Relaxed structures: MgV2O4

In MgV2O4, one Mg atom in 4 was replaced by Al, Ag or Sb. All runs used one cell of 28 atoms, in which the atoms and the lattice relaxed.

Al substituting for Mg in MgV2O4 (Imma), 1 in 4, spin-polarized, relaxed in r2SCAN:
{"group": "P2/m", "cell": {"a": 5.921, "b": 5.818, "c": 8.49, "beta": 90.11}, "sites": [["Al", "1f", 0, 0.5, 0.5], ["Mg", "1a", 0, 0, 0], ["Mg", "1d", 0.5, 0, 0], ["Mg", "1h", 0.5, 0.5, 0.5], ["O", "2m", 0.0137, 0, 0.2453], ["O", "2m", 0.4879, 0, 0.2496], ["O", "2n", 0.0033, 0.5, 0.2713], ["O", "2n", 0.4902, 0.5, 0.2567], ["O", "4o", 0.2332, 0.2712, 0.4923], ["O", "4o", 0.2494, 0.2435, 0.0088], ["V", "2m", 0.246, 0, 0.6225], ["V", "2n", 0.2505, 0.5, 0.8768], ["V", "4o", 0.2494, 0.2542, 0.2496]]}

Al substituting for Mg in MgV2O4 (Imma), 1 in 4, spin-polarized, relaxed in PBEsol:
{"group": "P2/m", "cell": {"a": 5.933, "b": 5.757, "c": 8.443, "beta": 90.06}, "sites": [["Al", "1a", 0, 0, 0], ["Mg", "1d", 0.5, 0, 0], ["Mg", "1f", 0, 0.5, 0.5], ["Mg", "1h", 0.5, 0.5, 0.5], ["O", "2m", 0.0032, 0, 0.2304], ["O", "2m", 0.4892, 0, 0.2463], ["O", "2n", 0.012, 0.5, 0.2537], ["O", "2n", 0.4867, 0.5, 0.2488], ["O", "4o", 0.2328, 0.2311, 0.0104], ["O", "4o", 0.2495, 0.2538, 0.4873], ["V", "2m", 0.2502, 0, 0.6258], ["V", "2n", 0.2482, 0.5, 0.8754], ["V", "4o", 0.2486, 0.2478, 0.2507]]}

Ag substituting for Mg in MgV2O4 (Imma), 1 in 4, spin-polarized, relaxed in r2SCAN:
{"group": "P2/m", "cell": {"a": 5.972, "b": 5.923, "c": 8.48, "beta": 90.35}, "sites": [["Ag", "1a", 0, 0, 0], ["Mg", "1d", 0.5, 0, 0], ["Mg", "1f", 0, 0.5, 0.5], ["Mg", "1h", 0.5, 0.5, 0.5], ["O", "2m", 0.0177, 0, 0.2811], ["O", "2m", 0.4906, 0, 0.2477], ["O", "2n", 0.0046, 0.5, 0.2496], ["O", "2n", 0.4864, 0.5, 0.2565], ["O", "4o", 0.2537, 0.2617, 0.4892], ["O", "4o", 0.2749, 0.2651, 0.0128], ["V", "2m", 0.2541, 0, 0.6125], ["V", "2n", 0.2622, 0.5, 0.8765], ["V", "4o", 0.2464, 0.2503, 0.2504]]}

Ag substituting for Mg in MgV2O4 (Imma), 1 in 4, spin-polarized, relaxed in PBEsol:
{"group": "P2/m", "cell": {"a": 5.966, "b": 5.875, "c": 8.442, "beta": 90.43}, "sites": [["Ag", "1a", 0, 0, 0], ["Mg", "1d", 0.5, 0, 0], ["Mg", "1f", 0, 0.5, 0.5], ["Mg", "1h", 0.5, 0.5, 0.5], ["O", "2m", 0.0145, 0, 0.2826], ["O", "2m", 0.4894, 0, 0.2504], ["O", "2n", 0.0064, 0.5, 0.2479], ["O", "2n", 0.4867, 0.5, 0.2547], ["O", "4o", 0.2535, 0.2594, 0.4878], ["O", "4o", 0.2744, 0.2658, 0.0138], ["V", "2m", 0.2543, 0, 0.6136], ["V", "2n", 0.2607, 0.5, 0.8759], ["V", "4o", 0.2463, 0.25, 0.25]]}

Sb substituting for Mg in MgV2O4 (Imma), 1 in 4, spin-polarized, relaxed in r2SCAN:
{"group": "P2/m", "cell": {"a": 6.059, "b": 5.9, "c": 8.63, "beta": 90.29}, "sites": [["Mg", "1a", 0, 0, 0], ["Mg", "1d", 0.5, 0, 0], ["Mg", "1h", 0.5, 0.5, 0.5], ["O", "2m", 0.0119, 0, 0.2461], ["O", "2m", 0.4923, 0, 0.2393], ["O", "2n", 0.017, 0.5, 0.2384], ["O", "2n", 0.4923, 0.5, 0.253], ["O", "4o", 0.2515, 0.2387, 0.008], ["O", "4o", 0.2663, 0.2457, 0.4866], ["Sb", "1f", 0, 0.5, 0.5], ["V", "2m", 0.2545, 0, 0.6322], ["V", "2n", 0.2554, 0.5, 0.8852], ["V", "4o", 0.256, 0.2423, 0.2441]]}

Sb substituting for Mg in MgV2O4 (Imma), 1 in 4, spin-polarized, relaxed in PBEsol:
{"group": "P2/m", "cell": {"a": 6.062, "b": 5.85, "c": 8.559, "beta": 90.03}, "sites": [["Mg", "1a", 0, 0, 0], ["Mg", "1d", 0.5, 0, 0], ["Mg", "1h", 0.5, 0.5, 0.5], ["O", "2m", 0.0121, 0, 0.2483], ["O", "2m", 0.4892, 0, 0.2414], ["O", "2n", 0.0142, 0.5, 0.2312], ["O", "2n", 0.4909, 0.5, 0.2499], ["O", "4o", 0.2521, 0.2408, 0.0109], ["O", "4o", 0.2685, 0.2413, 0.4839], ["Sb", "1f", 0, 0.5, 0.5], ["V", "2m", 0.2551, 0, 0.6344], ["V", "2n", 0.2567, 0.5, 0.8838], ["V", "4o", 0.2547, 0.2447, 0.2442]]}
